Ba4ZnCdAs4 (Cm)

Ba4ZnCdAs4 was built from Ca2CdAs2 (Cmc21) by replacing 50% of the Cd by Zn in an ordered pattern, then replacing Ca by Ba.

How was it computed?
Structure relaxed by PBEsol in our DFT code. Also run on that structure: the hybrid HSE06 (our DFT code). Relaxed separately: the machine-learned potential PET-OMat-S.

Computing times, on virtual CPUs of a shared AMD EPYC server
Method | k-points | One run
PBEsol (our DFT code) | 6×4×6 | 2 min on 1 CPU
r2SCAN (GPAW) | 6×4×6 | not given
HSE06 (our DFT code) | 4×2×4 | 96 s on 2 CPUs
PBEsol0 (VASP) | 4×2×4 | not given
PET-OMat-S | n/a | under 1 s on 1 CPU
One run is the wall time to compute the 10-atom cell from scratch, at fixed geometry with those k-points, plus any analysis of its bands, orbitals and charges, which differs between methods.

A review of the runs doubts the band gap, volume per atom, formation energy, harmonic-mean electron mass and bulk modulus from r2SCAN (GPAW) and PET-OMat-S, as this method may have relaxed the cell to another structure than the given one.

Where are the atoms?
The crystal is monoclinic, Cm (No. 8), with a = 17.004 Å, b = 4.494 Å, c = 8.007 Å, β = 91.4°. Its sites are Ba 2a (0.9631, 0, 0.514), 2a (0.0413, 0, 0.013), 2a (0.7941, 0, 0.841), 2a (0.2061, 0, 0.348); As 2a (0.8279, 0, 0.233), 2a (0.1636, 0, 0.729), 2a (0.5615, 0, 0.321), 2a (0.4421, 0, 0.809); Zn 2a (0.5927, 0, 0.654); Cd 2a (0.4075, 0, 0.158).

What does the calculation predict?
Property | PBEsol | HSE06 | PET-OMat-S
Band gap (eV) | 0.38 | 1.06 | n/a
Formation energy (eV/atom) | −0.951 | n/a | −0.924
Volume per atom (Å³) | 30.59 | n/a | 33.20
Bulk modulus (GPa) | 40 | n/a | 30
Harmonic-mean electron mass (m_e) | 0.125 | n/a | n/a

In PBEsol the gap is direct; the valence edge is mainly As p. The hybrid PBEsol0 in the program VASP disagrees on the band gap, giving 1.56 eV. VdW-DF2 in the program VASP disagrees on the volume per atom, giving 35.63 Å³.

What is known of its stability?
At 0 K, PBEsol finds no imaginary vibration at the zone centre.